Relaxed structures: Rb2NaInF6

In Rb2NaInF6, a fraction x of the Rb atoms was replaced by K. Every composition used one cell of 10 atoms with 2 of these sites, and the atoms and the lattice relaxed.

Rb2NaInF6 (Fm-3m), relaxed in LDA+SOC (our DFT code):
{"group": "Fm-3m", "cell": {"a": 8.46}, "sites": [["F", "24e", 0, 0, 0.2574], ["In", "4b", 0, 0, 0.5], ["Na", "4a", 0, 0, 0], ["Rb", "8c", 0.25, 0.25, 0.25]]}

Rb2NaInF6 (Fm-3m), relaxed in r2SCAN+D3(BJ) (GPAW):
{"group": "Fm-3m", "cell": {"a": 8.581}, "sites": [["F", "24e", 0, 0, 0.2589], ["In", "4b", 0, 0, 0.5], ["Na", "4a", 0, 0, 0], ["Rb", "8c", 0.25, 0.25, 0.25]]}

Rb2NaInF6 (Fm-3m), relaxed in PBEsol+D3 (SIESTA):
{"group": "Fm-3m", "cell": {"a": 8.6}, "sites": [["F", "24e", 0, 0, 0.2575], ["In", "4b", 0, 0, 0.5], ["Na", "4a", 0, 0, 0], ["Rb", "8c", 0.25, 0.25, 0.25]]}

KRbNaInF6 (F-43m), relaxed in PBEsol (VASP):
{"group": "F-43m", "cell": {"a": 8.631}, "sites": [["F", "24f", 0, 0, 0.2591], ["In", "4b", 0, 0, 0.5], ["K", "4d", 0.25, 0.25, 0.75], ["Na", "4a", 0, 0, 0], ["Rb", "4c", 0.25, 0.25, 0.25]]}

KRbNaInF6 (F-43m), relaxed in r2SCAN (our DFT code):
{"group": "F-43m", "cell": {"a": 8.601}, "sites": [["F", "24f", 0, 0, 0.2591], ["In", "4b", 0, 0, 0.5], ["K", "4d", 0.25, 0.25, 0.75], ["Na", "4a", 0, 0, 0], ["Rb", "4c", 0.25, 0.25, 0.25]]}

KRbNaInF6 (F-43m), relaxed in LDA+SOC (our DFT code):
{"group": "F-43m", "cell": {"a": 8.413}, "sites": [["F", "24f", 0, 0, 0.2565], ["In", "4b", 0, 0, 0.5], ["K", "4d", 0.25, 0.25, 0.75], ["Na", "4a", 0, 0, 0], ["Rb", "4c", 0.25, 0.25, 0.25]]}

KRbNaInF6 (F-43m), relaxed in r2SCAN+D3(BJ) (GPAW):
{"group": "F-43m", "cell": {"a": 8.524}, "sites": [["F", "24f", 0, 0, 0.2579], ["In", "4b", 0, 0, 0.5], ["K", "4d", 0.25, 0.25, 0.75], ["Na", "4a", 0, 0, 0], ["Rb", "4c", 0.25, 0.25, 0.25]]}

KRbNaInF6 (F-43m), relaxed in PBEsol+D3 (SIESTA):
{"group": "F-43m", "cell": {"a": 8.559}, "sites": [["F", "24f", 0, 0, 0.2567], ["In", "4b", 0, 0, 0.5], ["K", "4d", 0.25, 0.25, 0.75], ["Na", "4a", 0, 0, 0], ["Rb", "4c", 0.25, 0.25, 0.25]]}

K2NaInF6 (Fm-3m), unstable to distortion according to a learned potential, relaxed in HSE06 (our DFT code):
{"group": "Fm-3m", "cell": {"a": 8.625}, "sites": [["F", "24e", 0, 0, 0.2602], ["In", "4b", 0, 0, 0.5], ["K", "8c", 0.25, 0.25, 0.25], ["Na", "4a", 0, 0, 0]]}

K2NaInF6 (Fm-3m), unstable to distortion according to a learned potential, relaxed in r2SCAN (our DFT code):
{"group": "Fm-3m", "cell": {"a": 8.54}, "sites": [["F", "24e", 0, 0, 0.258], ["In", "4b", 0, 0, 0.5], ["K", "8c", 0.25, 0.25, 0.25], ["Na", "4a", 0, 0, 0]]}

K2NaInF6 (Fm-3m), unstable to distortion according to a learned potential, relaxed in LDA+SOC (our DFT code):
{"group": "Fm-3m", "cell": {"a": 8.361}, "sites": [["F", "24e", 0, 0, 0.2556], ["In", "4b", 0, 0, 0.5], ["K", "8c", 0.25, 0.25, 0.25], ["Na", "4a", 0, 0, 0]]}

K2NaInF6 (Fm-3m), unstable to distortion according to a learned potential, relaxed in r2SCAN+D3(BJ) (GPAW):
{"group": "Fm-3m", "cell": {"a": 8.463}, "sites": [["F", "24e", 0, 0, 0.2569], ["In", "4b", 0, 0, 0.5], ["K", "8c", 0.25, 0.25, 0.25], ["Na", "4a", 0, 0, 0]]}

K2NaInF6 (Fm-3m), unstable to distortion according to a learned potential, relaxed in PBEsol+D3 (SIESTA):
{"group": "Fm-3m", "cell": {"a": 8.505}, "sites": [["F", "24e", 0, 0, 0.2558], ["In", "4b", 0, 0, 0.5], ["K", "8c", 0.25, 0.25, 0.25], ["Na", "4a", 0, 0, 0]]}
